Relaxed structures: AgBiF4

Biaxial strain was applied to AgBiF4 in the (001) plane. Positive strain is tensile. The atoms and the rest of the lattice relaxed, so that the only stress is the imposed one.

AgBiF4 (I41/amd), relaxed in PBEsol (our DFT code):
{"group": "I4_1/amd", "origin": 2, "cell": {"a": 5.69, "c": 11.125}, "sites": [["Ag", "4b", 0, 0.25, 0.375], ["Bi", "4a", 0, 0.25, 0.875], ["F", "16f", 0.2283, 0, 0]]}

AgBiF4 (I41/amd), relaxed in r2SCAN+SOC (our DFT code):
{"group": "I4_1/amd", "origin": 2, "cell": {"a": 5.708, "c": 11.154}, "sites": [["Ag", "4b", 0, 0.25, 0.375], ["Bi", "4a", 0, 0.25, 0.875], ["F", "16f", 0.2278, 0, 0]]}

AgBiF4 (I41/amd), relaxed in CAM-B3LYP (our DFT code):
{"group": "I4_1/amd", "origin": 2, "cell": {"a": 5.748, "c": 11.184}, "sites": [["Ag", "4b", 0, 0.25, 0.375], ["Bi", "4a", 0, 0.25, 0.875], ["F", "16f", 0.2235, 0, 0]]}

AgBiF4 (I41/amd), relaxed in PBEsol+D3 (SIESTA):
{"group": "I4_1/amd", "origin": 2, "cell": {"a": 5.681, "c": 11.152}, "sites": [["Ag", "4b", 0, 0.25, 0.375], ["Bi", "4a", 0, 0.25, 0.875], ["F", "16f", 0.2318, 0, 0]]}

AgBiF4 (I41/amd), +0.8% biaxial strain in the (001) plane, relaxed in HSE06 (our DFT code):
{"group": "I4_1/amd", "origin": 2, "cell": {"a": 5.814, "c": 11.103}, "sites": [["Ag", "4b", 0, 0.25, 0.375], ["Bi", "4a", 0, 0.25, 0.875], ["F", "16f", 0.2211, 0, 0]]}

AgBiF4 (I41/amd), +0.8% biaxial strain in the (001) plane, relaxed in PBEsol (our DFT code):
{"group": "I4_1/amd", "origin": 2, "cell": {"a": 5.736, "c": 11.045}, "sites": [["Ag", "4b", 0, 0.25, 0.375], ["Bi", "4a", 0, 0.25, 0.875], ["F", "16f", 0.2271, 0, 0]]}

AgBiF4 (I41/amd), +0.8% biaxial strain in the (001) plane, relaxed in r2SCAN (our DFT code):
{"group": "I4_1/amd", "origin": 2, "cell": {"a": 5.754, "c": 11.067}, "sites": [["Ag", "4b", 0, 0.25, 0.375], ["Bi", "4a", 0, 0.25, 0.875], ["F", "16f", 0.226, 0, 0]]}

AgBiF4 (I41/amd), +0.8% biaxial strain in the (001) plane, relaxed in r2SCAN+SOC (our DFT code):
{"group": "I4_1/amd", "origin": 2, "cell": {"a": 5.754, "c": 11.071}, "sites": [["Ag", "4b", 0, 0.25, 0.375], ["Bi", "4a", 0, 0.25, 0.875], ["F", "16f", 0.2266, 0, 0]]}

AgBiF4 (I41/amd), +0.8% biaxial strain in the (001) plane, relaxed in CAM-B3LYP (our DFT code):
{"group": "I4_1/amd", "origin": 2, "cell": {"a": 5.794, "c": 11.109}, "sites": [["Ag", "4b", 0, 0.25, 0.375], ["Bi", "4a", 0, 0.25, 0.875], ["F", "16f", 0.2223, 0, 0]]}

AgBiF4 (I41/amd), +0.8% biaxial strain in the (001) plane, relaxed in PBEsol+D3 (SIESTA):
{"group": "I4_1/amd", "origin": 2, "cell": {"a": 5.727, "c": 11.066}, "sites": [["Ag", "4b", 0, 0.25, 0.375], ["Bi", "4a", 0, 0.25, 0.875], ["F", "16f", 0.2306, 0, 0]]}

AgBiF4 (I41/amd), +1.6% biaxial strain in the (001) plane, relaxed in HSE06 (our DFT code):
{"group": "I4_1/amd", "origin": 2, "cell": {"a": 5.86, "c": 11.033}, "sites": [["Ag", "4b", 0, 0.25, 0.375], ["Bi", "4a", 0, 0.25, 0.875], ["F", "16f", 0.2198, 0, 0]]}

AgBiF4 (I41/amd), +1.6% biaxial strain in the (001) plane, relaxed in PBEsol (our DFT code):
{"group": "I4_1/amd", "origin": 2, "cell": {"a": 5.781, "c": 10.968}, "sites": [["Ag", "4b", 0, 0.25, 0.375], ["Bi", "4a", 0, 0.25, 0.875], ["F", "16f", 0.2259, 0, 0]]}

AgBiF4 (I41/amd), +1.6% biaxial strain in the (001) plane, relaxed in r2SCAN (our DFT code):
{"group": "I4_1/amd", "origin": 2, "cell": {"a": 5.8, "c": 10.99}, "sites": [["Ag", "4b", 0, 0.25, 0.375], ["Bi", "4a", 0, 0.25, 0.875], ["F", "16f", 0.2248, 0, 0]]}

AgBiF4 (I41/amd), +1.6% biaxial strain in the (001) plane, relaxed in r2SCAN+SOC (our DFT code):
{"group": "I4_1/amd", "origin": 2, "cell": {"a": 5.799, "c": 10.994}, "sites": [["Ag", "4b", 0, 0.25, 0.375], ["Bi", "4a", 0, 0.25, 0.875], ["F", "16f", 0.2254, 0, 0]]}

AgBiF4 (I41/amd), +1.6% biaxial strain in the (001) plane, relaxed in CAM-B3LYP (our DFT code):
{"group": "I4_1/amd", "origin": 2, "cell": {"a": 5.84, "c": 11.037}, "sites": [["Ag", "4b", 0, 0.25, 0.375], ["Bi", "4a", 0, 0.25, 0.875], ["F", "16f", 0.221, 0, 0]]}

AgBiF4 (I41/amd), +1.6% biaxial strain in the (001) plane, relaxed in PBEsol+D3 (SIESTA):
{"group": "I4_1/amd", "origin": 2, "cell": {"a": 5.772, "c": 10.991}, "sites": [["Ag", "4b", 0, 0.25, 0.375], ["Bi", "4a", 0, 0.25, 0.875], ["F", "16f", 0.2293, 0, 0]]}

AgBiF4 (I41/amd), +2.4% biaxial strain in the (001) plane, relaxed in HSE06 (our DFT code):
{"group": "I4_1/amd", "origin": 2, "cell": {"a": 5.906, "c": 10.967}, "sites": [["Ag", "4b", 0, 0.25, 0.375], ["Bi", "4a", 0, 0.25, 0.875], ["F", "16f", 0.2184, 0, 0]]}

AgBiF4 (I41/amd), +2.4% biaxial strain in the (001) plane, relaxed in PBEsol (our DFT code):
{"group": "I4_1/amd", "origin": 2, "cell": {"a": 5.827, "c": 10.896}, "sites": [["Ag", "4b", 0, 0.25, 0.375], ["Bi", "4a", 0, 0.25, 0.875], ["F", "16f", 0.2246, 0, 0]]}

AgBiF4 (I41/amd), +2.4% biaxial strain in the (001) plane, relaxed in r2SCAN (our DFT code):
{"group": "I4_1/amd", "origin": 2, "cell": {"a": 5.845, "c": 10.917}, "sites": [["Ag", "4b", 0, 0.25, 0.375], ["Bi", "4a", 0, 0.25, 0.875], ["F", "16f", 0.2235, 0, 0]]}

AgBiF4 (I41/amd), +2.4% biaxial strain in the (001) plane, relaxed in r2SCAN+SOC (our DFT code):
{"group": "I4_1/amd", "origin": 2, "cell": {"a": 5.845, "c": 10.92}, "sites": [["Ag", "4b", 0, 0.25, 0.375], ["Bi", "4a", 0, 0.25, 0.875], ["F", "16f", 0.2241, 0, 0]]}

AgBiF4 (I41/amd), +2.4% biaxial strain in the (001) plane, relaxed in CAM-B3LYP (our DFT code):
{"group": "I4_1/amd", "origin": 2, "cell": {"a": 5.886, "c": 10.969}, "sites": [["Ag", "4b", 0, 0.25, 0.375], ["Bi", "4a", 0, 0.25, 0.875], ["F", "16f", 0.2197, 0, 0]]}

AgBiF4 (I41/amd), +2.4% biaxial strain in the (001) plane, relaxed in PBEsol+D3 (SIESTA):
{"group": "I4_1/amd", "origin": 2, "cell": {"a": 5.818, "c": 10.918}, "sites": [["Ag", "4b", 0, 0.25, 0.375], ["Bi", "4a", 0, 0.25, 0.875], ["F", "16f", 0.228, 0, 0]]}

AgBiF4 (I41/amd), +2.4% biaxial strain in the (001) plane, other dimensions held, relaxed in HSE06 (our DFT code):
{"group": "I4_1/amd", "origin": 2, "cell": {"a": 5.906, "c": 11.176}, "sites": [["Ag", "4b", 0, 0.25, 0.375], ["Bi", "4a", 0, 0.25, 0.875], ["F", "16f", 0.2175, 0, 0]]}

AgBiF4 (I41/amd), +2.4% biaxial strain in the (001) plane, other dimensions held, relaxed in PBEsol (our DFT code):
{"group": "I4_1/amd", "origin": 2, "cell": {"a": 5.827, "c": 11.125}, "sites": [["Ag", "4b", 0, 0.25, 0.375], ["Bi", "4a", 0, 0.25, 0.875], ["F", "16f", 0.2235, 0, 0]]}

AgBiF4 (I41/amd), +2.4% biaxial strain in the (001) plane, other dimensions held, relaxed in r2SCAN (our DFT code):
{"group": "I4_1/amd", "origin": 2, "cell": {"a": 5.845, "c": 11.148}, "sites": [["Ag", "4b", 0, 0.25, 0.375], ["Bi", "4a", 0, 0.25, 0.875], ["F", "16f", 0.2225, 0, 0]]}

AgBiF4 (I41/amd), +2.4% biaxial strain in the (001) plane, other dimensions held, relaxed in r2SCAN+SOC (our DFT code):
{"group": "I4_1/amd", "origin": 2, "cell": {"a": 5.845, "c": 11.153}, "sites": [["Ag", "4b", 0, 0.25, 0.375], ["Bi", "4a", 0, 0.25, 0.875], ["F", "16f", 0.2231, 0, 0]]}

AgBiF4 (I41/amd), +2.4% biaxial strain in the (001) plane, other dimensions held, relaxed in CAM-B3LYP (our DFT code):
{"group": "I4_1/amd", "origin": 2, "cell": {"a": 5.886, "c": 11.184}, "sites": [["Ag", "4b", 0, 0.25, 0.375], ["Bi", "4a", 0, 0.25, 0.875], ["F", "16f", 0.2187, 0, 0]]}

AgBiF4 (I41/amd), +2.4% biaxial strain in the (001) plane, other dimensions held, relaxed in PBEsol+D3 (SIESTA):
{"group": "I4_1/amd", "origin": 2, "cell": {"a": 5.818, "c": 11.152}, "sites": [["Ag", "4b", 0, 0.25, 0.375], ["Bi", "4a", 0, 0.25, 0.875], ["F", "16f", 0.2269, 0, 0]]}
